Cr2Rh3Sb (P-3m1)

The starting structure is that of Mn2Pd3Sn (P-3m1), with Mn replaced by Cr, Pd replaced by Rh, and Sn replaced by Sb.

VASP relaxed the atoms and the lattice in PBE, with PBE PAW potentials (Cr_pv, Rh_pv, Sb), a 520 eV cutoff, Gaussian smearing of 0.1 eV and 7×7×3 k-points along the computed cell's own vectors. The spins are collinear and spin–orbit coupling is left out, so no moment has an orbital part. An atom's moment is the part within a sphere round it, so the atoms' moments needn't add up to the cell's. In a test, such moments on V to Ni lay typically 0.2 to 0.4 μB from measured ordered moments. In a test, a search of spin orders like the one below ended with antiparallel spins for three in four known antiferromagnets, and with parallel ones for seven in eight ferromagnets.

Computing times, on virtual CPUs of a shared Intel Xeon server
Method | k-points | Work | Runs | Total CPU time
PBE (VASP) | 7×7×3 | 1 cell of 12 atoms, relaxed | 8 | 3 h
A total includes any relaxation, mostly from another method's geometry, and further runs for band edges, spin states, other properties or references, whose cells and meshes can differ.

A machine-learned potential finds that the relaxed structure, once disturbed, distorts and gains about 88 meV per atom or more. The PBE formation energy is against the pure elements, each relaxed by the same method, and has no fitted corrections. In a test on known compounds, such values lay typically 0.05 eV per atom from measured enthalpies, and over 0.18 in one case of ten. It doesn't show whether the crystal is stable against other compounds.

The crystal is trigonal (P-3m1). Its 12-atom cell in extended XYZ format, in Å:
12
Lattice="4.4036 0 0 -2.2018 3.8137 0 0 0 10.8345" pbc="T T T"
Cr 0 0 5.417
Cr 0 2.542 1.7
Cr 2.202 1.271 9.135
Cr 0 0 0
Rh 0 2.542 4.52
Rh 2.202 1.271 0.881
Rh 0 0 8.154
Rh 0 0 2.68
Rh 0 2.542 9.953
Rh 2.202 1.271 6.315
Sb 0 2.542 7.265
Sb 2.202 1.271 3.57

Spin moments in μB, in the same order of atoms:
PBE: 3.17 3.01 3.01 3.02 0.45 0.38 0.45 0.45 0.38 0.45 0.01 0.01

Property | Method and value
Net spin moment of the 12-atom cell | PBE gives 15.58 μB
Formation energy | PBE gives −0.087 eV/atom
Volume | PBE gives 15.16 Å³ per atom

In PBE the state given has parallel spins, and no gap or one of under 0.1 eV. Its spins started with sizes of 3 μB on Cr. The crystal was first relaxed from a start with parallel spins, and two other patterns of signs were then tried at that geometry. The first state is the one given. The nearest other had antiparallel spins that cancel, and lay 24 meV per atom of Cr above it. An order that wasn't tried may lie lower. The relaxation kept the symmetry of the atoms and their starting spins. Any distortions of under 0.02 Å were then averaged out.